Relaxed structures: WMo3O12

Sheets with different numbers of (100) layers were taken from layered WMo3O12, stacked as in the bulk. Indices refer to the conventional cell of the ordered crystal (Cm). Each sheet stands free in vacuum, and its atoms and in-plane lattice relaxed.

WMo3O12 (Cm), relaxed in LDA (SIESTA):
{"group": "Cm", "cell": {"a": 14.009, "b": 7.392, "c": 3.795, "beta": 103.91}, "sites": [["Mo", "2a", 0.4798, 0.5, 0.6513], ["Mo", "4b", 0.2695, 0.2501, 0.3527], ["O", "2a", 0.1035, 0, 0.7306], ["O", "2a", 0.1054, 0.5, 0.7269], ["O", "2a", 0.3076, 0.5, 0.4454], ["O", "2a", 0.3094, 0, 0.4456], ["O", "2a", 0.461, 0.5, 0.0988], ["O", "2a", 0.462, 0, 0.0944], ["O", "4b", 0.1458, 0.2467, 0.2718], ["O", "4b", 0.2884, 0.2498, 0.9048], ["O", "4b", 0.442, 0.2502, 0.558], ["W", "2a", 0.4801, 0, 0.6325]]}

A sheet of WMo3O12 (Cm), 1 layer, relaxed in rev-vdW-DF2 (VASP):
16
Lattice="7.4186 0 0 0 3.8348 0 0 0 19.312" pbc="T T F"
O 1.833 0.584 6.47
O 5.586 0.584 6.47
Mo 1.856 0.473 8.146
Mo 5.563 0.473 8.146
O 1.855 2.546 8.41
O 5.564 2.546 8.41
O 0 0.685 8.705
O 3.709 0.712 8.663
O 1.868 0.681 10.599
O 5.551 0.681 10.599
O 0 2.575 10.878
O 3.709 2.693 10.871
W 0 0.597 11.134
Mo 3.709 0.937 11.147
O 0 0.649 12.842
O 3.709 0.829 12.821

A sheet of WMo3O12 (Cm), 1 layer, relaxed in LDA (SIESTA):
16
Lattice="7.3755 0 0 0 3.7813 0 0 0 19.312" pbc="T T F"
O 1.836 0.564 6.518
O 5.539 0.564 6.518
Mo 1.846 0.464 8.197
Mo 5.53 0.464 8.197
O 1.845 2.475 8.462
O 5.531 2.475 8.462
O 0 0.667 8.73
O 3.688 0.675 8.716
O 1.848 0.645 10.563
O 5.528 0.645 10.563
O 0 2.597 10.826
O 3.688 2.631 10.821
W 0 0.773 11.09
Mo 3.688 0.864 11.092
O 0 0.721 12.787
O 3.688 0.766 12.77

A sheet of WMo3O12 (Cm), 2 layers, relaxed in rev-vdW-DF2 (VASP):
32
Lattice="7.4228 0 0 0 3.8535 0 0 0 26.3947" pbc="T T F"
O 1.836 0.556 6.422
O 5.587 0.556 6.422
Mo 1.856 0.434 8.098
Mo 5.566 0.434 8.098
O 1.855 2.529 8.349
O 5.568 2.529 8.349
O 3.711 0.684 8.615
O 0 0.679 8.652
O 1.864 0.662 10.526
O 5.558 0.662 10.526
O 0 2.658 10.809
O 3.711 2.672 10.809
W 0 0.837 11.057
Mo 3.711 0.918 11.07
O 3.711 0.795 12.744
O 0 0.766 12.767
O 1.885 2.72 13.628
O 5.537 2.72 13.628
Mo 1.855 2.598 15.306
Mo 5.568 2.598 15.306
O 1.857 0.843 15.559
O 5.566 0.843 15.559
O 0 2.851 15.819
O 3.711 2.845 15.86
O 1.845 2.829 17.732
O 5.578 2.829 17.732
O 0 0.989 18.019
O 3.711 0.969 18.014
W 3.711 2.997 18.262
Mo 0 3.086 18.281
O 3.711 2.923 19.97
O 0 2.968 19.955

A sheet of WMo3O12 (Cm), 2 layers, relaxed in LDA (SIESTA):
32
Lattice="7.3854 0 0 0 3.7878 0 0 0 26.3947" pbc="T T F"
O 1.836 0.571 6.665
O 5.55 0.571 6.665
Mo 1.847 0.465 8.345
Mo 5.538 0.465 8.345
O 1.847 2.484 8.602
O 5.539 2.484 8.602
O 0 0.675 8.878
O 3.693 0.681 8.86
O 1.848 0.656 10.695
O 5.537 0.656 10.695
O 3.693 2.64 10.949
O 0 2.619 10.961
W 0 0.803 11.22
Mo 3.693 0.877 11.218
O 0 0.75 12.921
O 3.693 0.772 12.898
O 1.87 2.682 13.467
O 5.515 2.682 13.467
Mo 1.845 2.579 15.151
Mo 5.54 2.579 15.151
O 1.847 0.815 15.413
O 5.538 0.815 15.413
O 0 2.8 15.662
O 3.693 2.792 15.684
O 1.842 2.773 17.501
O 5.543 2.773 17.501
O 3.693 0.943 17.77
O 0 0.975 17.762
W 3.693 2.909 18.026
Mo 0 2.997 18.027
O 0 2.894 19.705
O 3.693 2.851 19.723
